Relaxed structures: Sn4S5Te3

In Sn4S5Te3, one S atom in 15 (site 4 of 5) was replaced by Cl or Sb. All runs used one cell of 36 atoms, in which the atoms and the lattice relaxed.

Sn4S5Te3 (P3m1), relaxed in HSE06+D3(BJ):
{"group": "P3m1", "cell": {"a": 3.765, "c": 23.952}, "sites": [["S", "1a", 0, 0, 0.2689], ["S", "1a", 0, 0, 0.5008], ["S", "1a", 0, 0, 0.7313], ["S", "1b", "1/3", "2/3", 0.6176], ["S", "1c", "2/3", "1/3", 0.3859], ["Sn", "1b", "1/3", "2/3", 0.328], ["Sn", "1b", "1/3", "2/3", 0.7899], ["Sn", "1c", "2/3", "1/3", 0.0673], ["Sn", "1c", "2/3", "1/3", 0.5594], ["Te", "1a", 0, 0, 0.9886], ["Te", "1b", "1/3", "2/3", 0.1444], ["Te", "1c", "2/3", "1/3", 0.8679]]}

Cl substituting for S (site 4 of 5) in Sn4S5Te3 (P3m1), 1 in 15, relaxed in r2SCAN+D3(BJ):
{"group": "P31m", "cell": {"a": 6.646, "c": 24.982}, "sites": [["Cl", "1a", 0, 0, 0.5013], ["S", "1a", 0, 0, 0.2677], ["S", "1a", 0, 0, 0.728], ["S", "2b", "1/3", "2/3", 0.2682], ["S", "2b", "1/3", "2/3", 0.4986], ["S", "2b", "1/3", "2/3", 0.728], ["S", "3c", 0, 0.3334, 0.6158], ["S", "3c", 0, 0.6792, 0.3848], ["Sn", "3c", 0, 0.3333, 0.9313], ["Sn", "3c", 0, 0.3529, 0.4391], ["Sn", "3c", 0, 0.6666, 0.2113], ["Sn", "3c", 0, 0.6667, 0.6716], ["Te", "1a", 0, 0, 0.0063], ["Te", "2b", "1/3", "2/3", 0.0063], ["Te", "3c", 0, 0.3334, 0.1372], ["Te", "3c", 0, 0.6667, 0.8571]]}

Cl substituting for S (site 4 of 5) in Sn4S5Te3 (P3m1), 1 in 15, relaxed in rVV10:
{"group": "P31m", "cell": {"a": 6.79, "c": 24.56}, "sites": [["Cl", "1a", 0, 0, 0.5036], ["S", "1a", 0, 0, 0.2722], ["S", "1a", 0, 0, 0.7294], ["S", "2b", "1/3", "2/3", 0.2732], ["S", "2b", "1/3", "2/3", 0.5012], ["S", "2b", "1/3", "2/3", 0.7294], ["S", "3c", 0, 0.3337, 0.6123], ["S", "3c", 0, 0.6788, 0.3822], ["Sn", "3c", 0, 0.3334, 0.9304], ["Sn", "3c", 0, 0.353, 0.439], ["Sn", "3c", 0, 0.6664, 0.2139], ["Sn", "3c", 0, 0.6666, 0.6701], ["Te", "1a", 0, 0, 0.0105], ["Te", "2b", "1/3", "2/3", 0.0104], ["Te", "3c", 0, 0.3334, 0.1345], ["Te", "3c", 0, 0.6668, 0.853]]}

Cl substituting for S (site 4 of 5) in Sn4S5Te3 (P3m1), 1 in 15, relaxed in HSE06+D3(BJ):
{"group": "P31m", "cell": {"a": 6.567, "c": 23.915}, "sites": [["Cl", "1a", 0, 0, 0.5022], ["S", "1a", 0, 0, 0.2677], ["S", "1a", 0, 0, 0.7321], ["S", "2b", "1/3", "2/3", 0.2684], ["S", "2b", "1/3", "2/3", 0.4996], ["S", "2b", "1/3", "2/3", 0.7321], ["S", "3c", 0, 0.3335, 0.6157], ["S", "3c", 0, 0.6797, 0.3818], ["Sn", "3c", 0, 0.3333, 0.9324], ["Sn", "3c", 0, 0.3529, 0.4379], ["Sn", "3c", 0, 0.6665, 0.2092], ["Sn", "3c", 0, 0.6667, 0.6736], ["Te", "1a", 0, 0, 0.0103], ["Te", "2b", "1/3", "2/3", 0.0102], ["Te", "3c", 0, 0.3335, 0.1325], ["Te", "3c", 0, 0.6666, 0.856]]}

Sb substituting for S (site 4 of 5) in Sn4S5Te3 (P3m1), 1 in 15, relaxed in r2SCAN+D3(BJ):
{"group": "P31m", "cell": {"a": 6.679, "c": 24.52}, "sites": [["S", "1a", 0, 0, 0.271], ["S", "1a", 0, 0, 0.7245], ["S", "2b", "1/3", "2/3", 0.2711], ["S", "2b", "1/3", "2/3", 0.5015], ["S", "2b", "1/3", "2/3", 0.7249], ["S", "3c", 0, 0.3306, 0.6097], ["S", "3c", 0, 0.6638, 0.3859], ["Sb", "1a", 0, 0, 0.5135], ["Sn", "3c", 0, 0.3333, 0.9296], ["Sn", "3c", 0, 0.3496, 0.4439], ["Sn", "3c", 0, 0.6664, 0.2143], ["Sn", "3c", 0, 0.667, 0.6671], ["Te", "1a", 0, 0, 0.0061], ["Te", "2b", "1/3", "2/3", 0.0061], ["Te", "3c", 0, 0.3331, 0.1378], ["Te", "3c", 0, 0.6666, 0.8542]]}

Sb substituting for S (site 4 of 5) in Sn4S5Te3 (P3m1), 1 in 15, relaxed in rVV10:
{"group": "P31m", "cell": {"a": 6.848, "c": 24.07}, "sites": [["S", "1a", 0, 0, 0.2743], ["S", "1a", 0, 0, 0.7278], ["S", "2b", "1/3", "2/3", 0.2744], ["S", "2b", "1/3", "2/3", 0.5031], ["S", "2b", "1/3", "2/3", 0.7284], ["S", "3c", 0, 0.3259, 0.607], ["S", "3c", 0, 0.6639, 0.3825], ["Sb", "1a", 0, 0, 0.5174], ["Sn", "3c", 0, 0.3335, 0.9292], ["Sn", "3c", 0, 0.3514, 0.4426], ["Sn", "3c", 0, 0.6663, 0.2154], ["Sn", "3c", 0, 0.6677, 0.6678], ["Te", "1a", 0, 0, 0.0106], ["Te", "2b", "1/3", "2/3", 0.0107], ["Te", "3c", 0, 0.3327, 0.1335], ["Te", "3c", 0, 0.6665, 0.8509]]}

Sb substituting for S (site 4 of 5) in Sn4S5Te3 (P3m1), 1 in 15, relaxed in HSE06+D3(BJ):
{"group": "P31m", "cell": {"a": 6.578, "c": 23.588}, "sites": [["S", "1a", 0, 0, 0.2706], ["S", "1a", 0, 0, 0.7282], ["S", "2b", "1/3", "2/3", 0.2706], ["S", "2b", "1/3", "2/3", 0.5025], ["S", "2b", "1/3", "2/3", 0.7291], ["S", "3c", 0, 0.3313, 0.6099], ["S", "3c", 0, 0.6641, 0.3827], ["Sb", "1a", 0, 0, 0.5149], ["Sn", "3c", 0, 0.3333, 0.9309], ["Sn", "3c", 0, 0.3483, 0.4427], ["Sn", "3c", 0, 0.6664, 0.2121], ["Sn", "3c", 0, 0.6664, 0.669], ["Te", "1a", 0, 0, 0.0109], ["Te", "2b", "1/3", "2/3", 0.0109], ["Te", "3c", 0, 0.3331, 0.1325], ["Te", "3c", 0, 0.6667, 0.8532]]}
